Computed properties of Ba3GeTe4 (P4/mmm)

Ba3GeTe4 was modelled from Ba3SnS4 (P4/mmm) by replacing Sn by Ge, then replacing S by Te.

How was it computed?
We optimised the atoms and lattice with plane-wave HSE06 in VASP, keeping the symmetry. For comparison we relaxed it with r2SCAN (VASP) and the machine-learned potential MACE-MPA-0.

Computing times, on virtual CPUs of a shared Intel Xeon server
Method | k-points | One run
HSE06 (VASP) | 3×3×1 | not given
r2SCAN (VASP) | 6×6×2 | not given
rSCAN (VASP) | 6×6×2 | not given
TASK (VASP) | 6×6×2 | not given
B3LYP (PySCF) | 3×3×1 | 9.6 min on 1 CPU
MACE-MPA-0 | n/a | under 1 s on 1 CPU
One run is the wall time to compute the 8-atom cell from scratch, at fixed geometry with those k-points, plus any analysis of its bands, orbitals and charges, which differs between methods. Semilocal runs correct the energies, forces and stresses of HSE06 (VASP) for a coarse k-mesh, and a single run's time leaves them out.

A machine-learned potential finds that this structure, once disturbed, distorts and gains at least 76 meV per atom. Spin-orbit coupling is left out of the properties listed below, though the crystal holds Te. Optical values are for the mean permittivity over polarisations, from direct transitions, broadened by 0.1 eV or more, and lack excitons, local fields and phonons. They have a k-mesh of their own (10×10×4), which can leave them a few per cent off. For HSE06 they come from its own bands, often on a coarser mesh. The onset of absorption is not the band gap. In tests on known crystals, it was typically 23% too low in PBEsol and 8% too low in r2SCAN, but 9% too high with the hybrid HSE06. The HSE06 k-mesh is coarse, which can put its gap about 0.1 eV off.

Where are the atoms?
The crystal is tetragonal (P4/mmm). Its primitive cell in extended XYZ format, in Å:
8
Lattice="4.8451 0 0 0 4.8451 0 0 0 13.6388" pbc="T T T"
Te 2.423 2.423 0
Te 2.423 2.423 6.819
Te 0 0 3.66
Te 0 0 9.978
Ge 0 0 6.819
Ba 0 0 0
Ba 2.423 2.423 3.515
Ba 2.423 2.423 10.124

Ba has 6 Te at 3.30 to 3.66 Å; Ge has 6 Te at 3.16 to 3.43 Å.

What is known of its stability?
At 0 K, PBEsol in the program GPAW finds it unstable, with imaginary vibration at the zone centre (down to 128i cm⁻¹).

What does the calculation predict?
Property | HSE06 | r2SCAN | MACE-MPA-0
Band gap (eV) | 1.60 | 1.18 | n/a
Formation energy (eV/atom) | −1.410 | −1.453 | −1.252
Volume per atom (Å³) | 40.02 | 40.48 | 40.52
Onset of strong absorption (10 per μm), in eV | 1.74 | 1.38 | n/a
Reflectance at 589 nm (%) | 43.8 | 16.0 | n/a
Refractive index at 589 nm | 3.69 | 1.85 | n/a

In HSE06 the gap is indirect; the valence edge is mainly Te p. Local-orbital PBEsol in the program PySCF disagrees on the band gap, giving 0.57 eV.